Triclinic TaNbP4 from first principles

This crystal was modelled from NbP2 (C2/m) by replacing 50% of the Nb by Ta in an ordered pattern.

Method
r2SCAN: meta-GGA DFT (VASP), gave the structure
PBEsol: plane-wave DFT (VASP), relaxed for itself
MACE-MPA-0: machine-learned potential, relaxed for itself

Computing times, on virtual CPUs of a shared Intel Xeon server
Method | k-points | One run
r2SCAN (VASP) | 6×4×4 | not given
r2SCAN (GPAW) | 6×4×4 | 3.7 min on 6 CPUs
PBEsol (VASP) | 6×4×4 | not given
SCAN+rVV10 (VASP) | 6×4×4 | not given
M06-SX (VASP) | 3×2×2 | not given
HSE06 (VASP) | 3×2×2 | not given
MACE-MPA-0 | n/a | under 1 s on 1 CPU
One run is the wall time to compute the 12-atom cell from scratch, at fixed geometry with those k-points, plus any analysis of its bands, orbitals and charges, which differs between methods.

The formation energy's elemental references include orthorhombic P.

Structure
The crystal is triclinic, P-1 (No. 2), with a = 4.726 Å, b = 6.586 Å, c = 6.822 Å, α = 104.0°, β = 91.1°, γ = 110.4°. Its sites are P 2i (0.740, 0.053, 0.474), 2i (0.260, 0.445, 0.526), 2i (0.293, 0.598, 0.099), 2i (0.292, 0.098, 0.099); Ta 2i (0.120, 0.230, 0.799); Nb 2i (0.881, 0.270, 0.201).

Stability
At 0 K, MACE-MPA-0 finds no imaginary vibration in a supercell of 24 atoms.

Properties
Property | r2SCAN | PBEsol | MACE-MPA-0
Formation energy (eV/atom) | −0.757 | −0.784 | −0.664
Volume per atom (Å³) | 15.99 | 15.60 | 15.94
Bulk modulus (GPa) | n/a | n/a | 158

It has no band gap in r2SCAN.